Relaxed structures: SrCu3Ru4O12

In SrCu3Ru4O12, every Sr atom was replaced by Ca or Ba. Each began in the structure of SrCu3Ru4O12, and the atoms and the lattice relaxed within its symmetry.

SrCu3Ru4O12 (Im-3), spin-polarized, relaxed in PBE (Quantum ESPRESSO):
{"group": "Im-3", "cell": {"a": 7.498}, "sites": [["Cu", "6b", 0, 0, 0.5], ["O", "24g", 0, 0.3095, 0.1751], ["Ru", "8c", 0.25, 0.25, 0.25], ["Sr", "2a", 0, 0, 0]]}

SrCu3Ru4O12 (Im-3), spin-polarized, relaxed in LAK (VASP) (doubtful):
{"group": "Im-3", "cell": {"a": 7.557}, "sites": [["Cu", "6b", 0, 0, 0.5], ["O", "24g", 0, 0.3103, 0.1756], ["Ru", "8c", 0.25, 0.25, 0.25], ["Sr", "2a", 0, 0, 0]]}

SrCu3Ru4O12 (Im-3), spin-polarized, relaxed in vdW-DF-C09 (SIESTA) (doubtful):
{"group": "Im-3", "cell": {"a": 7.421}, "sites": [["Cu", "6b", 0, 0, 0.5], ["O", "24g", 0, 0.31, 0.1768], ["Ru", "8c", 0.25, 0.25, 0.25], ["Sr", "2a", 0, 0, 0]]}

CaCu3Ru4O12 (Im-3), spin-polarized, relaxed in PBE (Quantum ESPRESSO):
{"group": "Im-3", "cell": {"a": 7.466}, "sites": [["Ca", "2a", 0, 0, 0], ["Cu", "6b", 0, 0, 0.5], ["O", "24g", 0, 0.3067, 0.1727], ["Ru", "8c", 0.25, 0.25, 0.25]]}

CaCu3Ru4O12 (Im-3), spin-polarized, relaxed in vdW-DF-C09 (SIESTA) (doubtful):
{"group": "Im-3", "cell": {"a": 7.39}, "sites": [["Ca", "2a", 0, 0, 0], ["Cu", "6b", 0, 0, 0.5], ["O", "24g", 0, 0.3071, 0.1742], ["Ru", "8c", 0.25, 0.25, 0.25]]}

BaCu3Ru4O12 (Im-3), spin-polarized, relaxed in LAK (VASP) (doubtful):
{"group": "Im-3", "cell": {"a": 7.608}, "sites": [["Ba", "2a", 0, 0, 0], ["Cu", "6b", 0, 0, 0.5], ["O", "24g", 0, 0.3149, 0.1792], ["Ru", "8c", 0.25, 0.25, 0.25]]}

BaCu3Ru4O12 (Im-3), spin-polarized, relaxed in vdW-DF-C09 (SIESTA) (doubtful):
{"group": "Im-3", "cell": {"a": 7.467}, "sites": [["Ba", "2a", 0, 0, 0], ["Cu", "6b", 0, 0, 0.5], ["O", "24g", 0, 0.3141, 0.1807], ["Ru", "8c", 0.25, 0.25, 0.25]]}
